Relaxed structures: CaF2

The outermost plane of F on both faces of a (111) film of CaF2 was replaced by H, Cl or Br. The film has 9 atoms in its cell. They relaxed, at the in-plane lattice that an earlier step gave it.

A (111) film of CaF2, about 9 Å thick, relaxed in r2SCAN (GPAW) (doubtful):
9
Lattice="3.846 0 0 -1.923 3.3307 0 0 0 20.851" pbc="T T F"
F 0 0 6.447
Ca 1.923 1.11 7.264
F 0 2.22 8.057
F 1.923 1.11 9.635
Ca 0 2.22 10.426
F 0 0 11.216
F 0 2.22 12.794
Ca 0 0 13.587
F 1.923 1.11 14.404

A (111) film of CaF2, about 9 Å thick, with Cl for the outermost F, relaxed in r2SCAN (GPAW):
9
Lattice="3.846 0 0 -1.923 3.3307 0 0 0 20.8548" pbc="T T F"
Cl 0 0 5.711
Ca 1.923 1.11 7.243
F 0 2.22 8.054
F 1.923 1.11 9.63
Ca 0 2.22 10.427
F 0 0 11.224
F 0 2.22 12.801
Ca 0 0 13.612
Cl 1.923 1.11 15.143

A (111) film of CaF2, about 9 Å thick, with Br for the outermost F, relaxed in r2SCAN (GPAW):
9
Lattice="3.846 0 0 -1.923 3.3307 0 0 0 20.8548" pbc="T T F"
Br 0 0 5.486
Ca 1.923 1.11 7.242
F 0 2.22 8.049
F 1.923 1.11 9.638
Ca 0 2.22 10.427
F 0 0 11.217
F 0 2.22 12.806
Ca 0 0 13.612
Br 1.923 1.11 15.369
